Relaxed structures: Nb2IrRh

One point defect at a time was put into Nb2IrRh: Nb-on-Ir antisite; Rh-on-Ir antisite; H interstitial. The perfect cell has 32 atoms. Its lattice was held, and the atoms relaxed.

A neutral Nb-on-Ir antisite in Nb2IrRh (P4/mmm), 32-atom cell, relaxed in r2SCAN:
{"group": "I4/mmm", "cell": {"a": 8.079, "c": 15.433}, "sites": [["Ir", "2a", 0, 0, 0], ["Ir", "4c", 0, 0.5, 0], ["Ir", "4d", 0, 0.5, 0.25], ["Ir", "4e", 0, 0, 0.2662], ["Nb", "2b", 0, 0, 0.5], ["Nb", "16n", 0, 0.2379, 0.1255], ["Nb", "16n", 0, 0.2668, 0.3724], ["Rh", "8f", 0.25, 0.25, 0.25], ["Rh", "8h", 0.2486, 0.2486, 0.5]]}

A neutral Nb-on-Ir antisite in Nb2IrRh (P4/mmm), 32-atom cell, relaxed in PBEsol:
{"group": "I4/mmm", "cell": {"a": 8.023, "c": 15.36}, "sites": [["Ir", "2a", 0, 0, 0], ["Ir", "4c", 0, 0.5, 0], ["Ir", "4d", 0, 0.5, 0.25], ["Ir", "4e", 0, 0, 0.2629], ["Nb", "2b", 0, 0, 0.5], ["Nb", "16n", 0, 0.2397, 0.1254], ["Nb", "16n", 0, 0.2647, 0.3724], ["Rh", "8f", 0.25, 0.25, 0.25], ["Rh", "8h", 0.2492, 0.2492, 0.5]]}

A neutral Rh-on-Ir antisite in Nb2IrRh (P4/mmm), 32-atom cell, relaxed in r2SCAN:
{"group": "I4/mmm", "cell": {"a": 8.079, "c": 15.433}, "sites": [["Ir", "2a", 0, 0, 0], ["Ir", "4c", 0, 0.5, 0], ["Ir", "4d", 0, 0.5, 0.25], ["Ir", "4e", 0, 0, 0.2525], ["Nb", "16n", 0, 0.2482, 0.1253], ["Nb", "16n", 0, 0.2523, 0.3752], ["Rh", "2b", 0, 0, 0.5], ["Rh", "8f", 0.25, 0.25, 0.25], ["Rh", "8h", 0.2494, 0.2494, 0.5]]}

A neutral Rh-on-Ir antisite in Nb2IrRh (P4/mmm), 32-atom cell, relaxed in PBEsol:
{"group": "I4/mmm", "cell": {"a": 8.023, "c": 15.36}, "sites": [["Ir", "2a", 0, 0, 0], ["Ir", "4c", 0, 0.5, 0], ["Ir", "4d", 0, 0.5, 0.25], ["Ir", "4e", 0, 0, 0.2515], ["Nb", "16n", 0, 0.249, 0.1252], ["Nb", "16n", 0, 0.2513, 0.3751], ["Rh", "2b", 0, 0, 0.5], ["Rh", "8f", 0.25, 0.25, 0.25], ["Rh", "8h", 0.2495, 0.2495, 0.5]]}

A neutral H interstitial in Nb2IrRh (P4/mmm), 32-atom cell, relaxed in r2SCAN:
{"group": "I4/mmm", "cell": {"a": 8.079, "c": 15.433}, "sites": [["H", "2b", 0, 0, 0.5], ["Ir", "4e", 0, 0, 0.1261], ["Ir", "4e", 0, 0, 0.3742], ["Ir", "8g", 0, 0.5, 0.1256], ["Nb", "8i", 0, 0.2466, 0], ["Nb", "8j", 0, 0.2579, 0.5], ["Nb", "16n", 0, 0.2497, 0.2496], ["Rh", "16m", 0.2497, 0.2497, 0.3748]]}

A neutral H interstitial in Nb2IrRh (P4/mmm), 32-atom cell, relaxed in PBEsol:
{"group": "I4/mmm", "cell": {"a": 8.023, "c": 15.36}, "sites": [["H", "2b", 0, 0, 0.5], ["Ir", "4e", 0, 0, 0.1258], ["Ir", "4e", 0, 0, 0.374], ["Ir", "8g", 0, 0.5, 0.1256], ["Nb", "8i", 0, 0.247, 0], ["Nb", "8j", 0, 0.2574, 0.5], ["Nb", "16n", 0, 0.2497, 0.2496], ["Rh", "16m", 0.2497, 0.2497, 0.3748]]}
